Relaxed structures: LaFe

In LaFe, one La atom in 14 was replaced by Ca, Sc or Zr. All runs used one cell of 28 atoms, in which the atoms and the lattice relaxed.

LaFe (R-3m), spin-polarized, relaxed in r2SCAN (doubtful):
{"group": "R-3m", "cell": {"a": 4.236, "c": 21.174}, "sites": [["Fe", "6c", 0, 0, 0.3296], ["La", "6c", 0, 0, 0.0881]]}

Ca substituting for La in LaFe (R-3m), 1 in 14, spin-polarized, relaxed in PBEsol:
{"group": "R3", "cell": {"a": 10.413, "c": 21.528}, "sites": [["Ca", "3a", 0, 0, 0.0896], ["Fe", "3a", 0, 0, 0.3342], ["Fe", "3a", 0, 0, 0.6674], ["Fe", "9b", 0.0469, 0.8087, 0.3347], ["Fe", "9b", 0.0475, 0.8102, 0.9981], ["Fe", "9b", 0.1428, 0.4284, 0.6669], ["Fe", "9b", 0.143, 0.4284, 0.3323], ["La", "3a", 0, 0, 0.9117], ["La", "9b", 0.0485, 0.8089, 0.5781], ["La", "9b", 0.0492, 0.8099, 0.7546], ["La", "9b", 0.142, 0.4267, 0.0886], ["La", "9b", 0.143, 0.4281, 0.9123]]}

Ca substituting for La in LaFe (R-3m), 1 in 14, spin-polarized, relaxed in r2SCAN (doubtful):
{"group": "R3", "cell": {"a": 11.148, "c": 21.534}, "sites": [["Ca", "3a", 0, 0, 0.087], ["Fe", "3a", 0, 0, 0.3327], ["Fe", "3a", 0, 0, 0.6714], ["Fe", "9b", 0.0471, 0.808, 0.3363], ["Fe", "9b", 0.049, 0.8097, 0.9963], ["Fe", "9b", 0.1426, 0.4283, 0.3315], ["Fe", "9b", 0.1433, 0.4286, 0.6677], ["La", "3a", 0, 0, 0.9107], ["La", "9b", 0.0482, 0.8112, 0.58], ["La", "9b", 0.0493, 0.809, 0.7545], ["La", "9b", 0.1426, 0.4284, 0.0872], ["La", "9b", 0.1448, 0.4324, 0.9127]]}

Sc substituting for La in LaFe (R-3m), 1 in 14, spin-polarized, relaxed in PBEsol:
{"group": "R3", "cell": {"a": 10.392, "c": 20.898}, "sites": [["Fe", "3a", 0, 0, 0.3301], ["Fe", "3a", 0, 0, 0.6669], ["Fe", "9b", 0.0467, 0.2371, 0.9965], ["Fe", "9b", 0.0481, 0.2386, 0.3344], ["Fe", "9b", 0.1421, 0.7135, 0.3314], ["Fe", "9b", 0.1444, 0.7135, 0.6686], ["La", "3a", 0, 0, 0.0909], ["La", "9b", 0.0457, 0.232, 0.7579], ["La", "9b", 0.0514, 0.2436, 0.5754], ["La", "9b", 0.1412, 0.718, 0.9086], ["La", "9b", 0.1444, 0.7152, 0.0898], ["Sc", "3a", 0, 0, 0.9244]]}

Sc substituting for La in LaFe (R-3m), 1 in 14, spin-polarized, relaxed in r2SCAN (doubtful):
{"group": "R3", "cell": {"a": 11.131, "c": 20.891}, "sites": [["Fe", "3a", 0, 0, 0.3345], ["Fe", "3a", 0, 0, 0.6743], ["Fe", "9b", 0.0467, 0.8065, 0.3383], ["Fe", "9b", 0.0473, 0.8121, 0.9954], ["Fe", "9b", 0.1422, 0.4268, 0.3307], ["Fe", "9b", 0.144, 0.4317, 0.6703], ["La", "3a", 0, 0, 0.9075], ["La", "9b", 0.0507, 0.8135, 0.579], ["La", "9b", 0.053, 0.8086, 0.7574], ["La", "9b", 0.1425, 0.4259, 0.0901], ["La", "9b", 0.1503, 0.4391, 0.9099], ["Sc", "3a", 0, 0, 0.0706]]}

Zr substituting for La in LaFe (R-3m), 1 in 14, spin-polarized, relaxed in PBEsol:
{"group": "R3", "cell": {"a": 10.383, "c": 20.82}, "sites": [["Fe", "3a", 0, 0, 0.3291], ["Fe", "3a", 0, 0, 0.6669], ["Fe", "9b", 0.0463, 0.2362, 0.9964], ["Fe", "9b", 0.0475, 0.2385, 0.3335], ["Fe", "9b", 0.1427, 0.7141, 0.3316], ["Fe", "9b", 0.1436, 0.7136, 0.6687], ["La", "3a", 0, 0, 0.0928], ["La", "9b", 0.0444, 0.2298, 0.759], ["La", "9b", 0.052, 0.2442, 0.5749], ["La", "9b", 0.1398, 0.7182, 0.9078], ["La", "9b", 0.1451, 0.7144, 0.0898], ["Zr", "3a", 0, 0, 0.926]]}
